Relaxed structures: TiTaO4

Biaxial strain was applied to TiTaO4 in the (001) plane. Positive strain is tensile. The atoms and the rest of the lattice relaxed, so that the only stress is the imposed one.

TiTaO4 (P-421m), spin-polarized, relaxed in r2SCAN (VASP):
{"group": "P-42_1m", "cell": {"a": 4.71, "c": 6.139}, "sites": [["O", "4e", 0.2006, 0.7006, 0.1152], ["O", "4e", 0.2027, 0.7027, 0.6351], ["Ta", "2c", 0, 0.5, 0.8657], ["Ti", "2c", 0, 0.5, 0.3795]]}

TiTaO4 (P-421m), spin-polarized, relaxed in AM05 (VASP):
{"group": "P-42_1m", "cell": {"a": 4.729, "c": 6.001}, "sites": [["O", "4e", 0.1997, 0.6997, 0.1213], ["O", "4e", 0.2001, 0.7001, 0.6282], ["Ta", "2c", 0, 0.5, 0.8676], ["Ti", "2c", 0, 0.5, 0.3798]]}

TiTaO4 (P-421m), -0.75% biaxial strain in the (001) plane, spin-polarized, relaxed in r2SCAN (VASP):
{"group": "P-42_1m", "cell": {"a": 4.675, "c": 6.184}, "sites": [["O", "4e", 0.1998, 0.6998, 0.1149], ["O", "4e", 0.2025, 0.7025, 0.6352], ["Ta", "2c", 0, 0.5, 0.8652], ["Ti", "2c", 0, 0.5, 0.3797]]}

TiTaO4 (P-421m), -0.75% biaxial strain in the (001) plane, spin-polarized, relaxed in PBEsol (GPAW):
{"group": "P-42_1m", "cell": {"a": 4.69, "c": 6.044}, "sites": [["O", "4e", 0.1986, 0.6986, 0.1216], ["O", "4e", 0.2006, 0.7006, 0.6276], ["Ta", "2c", 0, 0.5, 0.8668], ["Ti", "2c", 0, 0.5, 0.38]]}

TiTaO4 (P-421m), -0.75% biaxial strain in the (001) plane, spin-polarized, relaxed in AM05 (VASP):
{"group": "P-42_1m", "cell": {"a": 4.693, "c": 6.043}, "sites": [["O", "4e", 0.1989, 0.6989, 0.1211], ["O", "4e", 0.2001, 0.7001, 0.6286], ["Ta", "2c", 0, 0.5, 0.8672], ["Ti", "2c", 0, 0.5, 0.3804]]}

TiTaO4 (P-421m), -1.5% biaxial strain in the (001) plane, spin-polarized, relaxed in r2SCAN (VASP):
{"group": "P-42_1m", "cell": {"a": 4.64, "c": 6.23}, "sites": [["O", "4e", 0.1991, 0.6991, 0.1144], ["O", "4e", 0.2022, 0.7022, 0.6352], ["Ta", "2c", 0, 0.5, 0.8647], ["Ti", "2c", 0, 0.5, 0.3795]]}

TiTaO4 (P-421m), -1.5% biaxial strain in the (001) plane, spin-polarized, relaxed in PBEsol (GPAW):
{"group": "P-42_1m", "cell": {"a": 4.655, "c": 6.087}, "sites": [["O", "4e", 0.1977, 0.6977, 0.1214], ["O", "4e", 0.2005, 0.7005, 0.6279], ["Ta", "2c", 0, 0.5, 0.8665], ["Ti", "2c", 0, 0.5, 0.3806]]}

TiTaO4 (P-421m), -1.5% biaxial strain in the (001) plane, spin-polarized, relaxed in AM05 (VASP):
{"group": "P-42_1m", "cell": {"a": 4.658, "c": 6.085}, "sites": [["O", "4e", 0.198, 0.698, 0.121], ["O", "4e", 0.2001, 0.7001, 0.6291], ["Ta", "2c", 0, 0.5, 0.8669], ["Ti", "2c", 0, 0.5, 0.3811]]}

TiTaO4 (P-421m), -2.25% biaxial strain in the (001) plane, spin-polarized, relaxed in r2SCAN (VASP):
{"group": "P-42_1m", "cell": {"a": 4.605, "c": 6.278}, "sites": [["O", "4e", 0.1982, 0.6982, 0.1141], ["O", "4e", 0.2019, 0.7019, 0.6353], ["Ta", "2c", 0, 0.5, 0.8643], ["Ti", "2c", 0, 0.5, 0.3797]]}

TiTaO4 (P-421m), -2.25% biaxial strain in the (001) plane, spin-polarized, relaxed in PBEsol (GPAW):
{"group": "P-42_1m", "cell": {"a": 4.619, "c": 6.13}, "sites": [["O", "4e", 0.1967, 0.6967, 0.1213], ["O", "4e", 0.2005, 0.7005, 0.6283], ["Ta", "2c", 0, 0.5, 0.8661], ["Ti", "2c", 0, 0.5, 0.3813]]}

TiTaO4 (P-421m), -2.25% biaxial strain in the (001) plane, spin-polarized, relaxed in AM05 (VASP):
{"group": "P-42_1m", "cell": {"a": 4.622, "c": 6.129}, "sites": [["O", "4e", 0.1971, 0.6971, 0.1209], ["O", "4e", 0.2001, 0.7001, 0.6296], ["Ta", "2c", 0, 0.5, 0.8667], ["Ti", "2c", 0, 0.5, 0.382]]}

TiTaO4 (P-421m), -2.25% biaxial strain in the (001) plane, other dimensions held, spin-polarized, relaxed in r2SCAN (VASP):
{"group": "P-42_1m", "cell": {"a": 4.605, "c": 6.139}, "sites": [["O", "4e", 0.1987, 0.6987, 0.1164], ["O", "4e", 0.2038, 0.7038, 0.6333], ["Ta", "2c", 0, 0.5, 0.8641], ["Ti", "2c", 0, 0.5, 0.3812]]}

TiTaO4 (P-421m), -2.25% biaxial strain in the (001) plane, other dimensions held, spin-polarized, relaxed in PBEsol (GPAW):
{"group": "P-42_1m", "cell": {"a": 4.619, "c": 6.003}, "sites": [["O", "4e", 0.1979, 0.6979, 0.1227], ["O", "4e", 0.2016, 0.7016, 0.6257], ["Ta", "2c", 0, 0.5, 0.8662], ["Ti", "2c", 0, 0.5, 0.3799]]}

TiTaO4 (P-421m), -2.25% biaxial strain in the (001) plane, other dimensions held, spin-polarized, relaxed in AM05 (VASP):
{"group": "P-42_1m", "cell": {"a": 4.622, "c": 6.002}, "sites": [["O", "4e", 0.1983, 0.6983, 0.1222], ["O", "4e", 0.2014, 0.7014, 0.6267], ["Ta", "2c", 0, 0.5, 0.8665], ["Ti", "2c", 0, 0.5, 0.3803]]}
